Relaxed structures: Mo2ZrN3

Biaxial strain was applied to Mo2ZrN3 in the (0001) plane. Positive strain is tensile. The atoms and the rest of the lattice relaxed, so that the only stress is the imposed one.

Mo2ZrN3 (P-3m1), relaxed in PBE (VASP):
{"group": "P-3m1", "cell": {"a": 2.998, "c": 16.578}, "sites": [["Mo", "2d", "1/3", "2/3", 0.2463], ["Mo", "2d", "1/3", "2/3", 0.9189], ["N", "1a", 0, 0, 0], ["N", "1b", 0, 0, 0.5], ["N", "2c", 0, 0, 0.1616], ["N", "2c", 0, 0, 0.321], ["Zr", "2d", "1/3", "2/3", 0.5845]]}

Mo2ZrN3 (P-3m1), -2% biaxial strain in the (0001) plane, relaxed in PBE (VASP):
{"group": "P-3m1", "cell": {"a": 2.938, "c": 16.814}, "sites": [["Mo", "2d", "1/3", "2/3", 0.2464], ["Mo", "2d", "1/3", "2/3", 0.9189], ["N", "1a", 0, 0, 0], ["N", "1b", 0, 0, 0.5], ["N", "2c", 0, 0, 0.1619], ["N", "2c", 0, 0, 0.3209], ["Zr", "2d", "1/3", "2/3", 0.5842]]}

Mo2ZrN3 (P-3m1), -1% biaxial strain in the (0001) plane, relaxed in PBE (VASP):
{"group": "P-3m1", "cell": {"a": 2.968, "c": 16.694}, "sites": [["Mo", "2d", "1/3", "2/3", 0.2463], ["Mo", "2d", "1/3", "2/3", 0.9189], ["N", "1a", 0, 0, 0], ["N", "1b", 0, 0, 0.5], ["N", "2c", 0, 0, 0.1618], ["N", "2c", 0, 0, 0.3209], ["Zr", "2d", "1/3", "2/3", 0.5843]]}

Mo2ZrN3 (P-3m1), +1% biaxial strain in the (0001) plane, relaxed in PBE (VASP):
{"group": "P-3m1", "cell": {"a": 3.028, "c": 16.461}, "sites": [["Mo", "2d", "1/3", "2/3", 0.2464], ["Mo", "2d", "1/3", "2/3", 0.9189], ["N", "1a", 0, 0, 0], ["N", "1b", 0, 0, 0.5], ["N", "2c", 0, 0, 0.1615], ["N", "2c", 0, 0, 0.3211], ["Zr", "2d", "1/3", "2/3", 0.5846]]}

Mo2ZrN3 (P-3m1), +2% biaxial strain in the (0001) plane, relaxed in PBE (VASP):
{"group": "P-3m1", "cell": {"a": 3.058, "c": 16.353}, "sites": [["Mo", "2d", "1/3", "2/3", 0.2464], ["Mo", "2d", "1/3", "2/3", 0.9189], ["N", "1a", 0, 0, 0], ["N", "1b", 0, 0, 0.5], ["N", "2c", 0, 0, 0.1614], ["N", "2c", 0, 0, 0.3213], ["Zr", "2d", "1/3", "2/3", 0.5847]]}

Mo2ZrN3 (P-3m1), +2% biaxial strain in the (0001) plane, other dimensions held, relaxed in PBE (VASP):
{"group": "P-3m1", "cell": {"a": 3.058, "c": 16.576}, "sites": [["Mo", "2d", "1/3", "2/3", 0.2464], ["Mo", "2d", "1/3", "2/3", 0.9189], ["N", "1a", 0, 0, 0], ["N", "1b", 0, 0, 0.5], ["N", "2c", 0, 0, 0.1613], ["N", "2c", 0, 0, 0.3208], ["Zr", "2d", "1/3", "2/3", 0.5845]]}
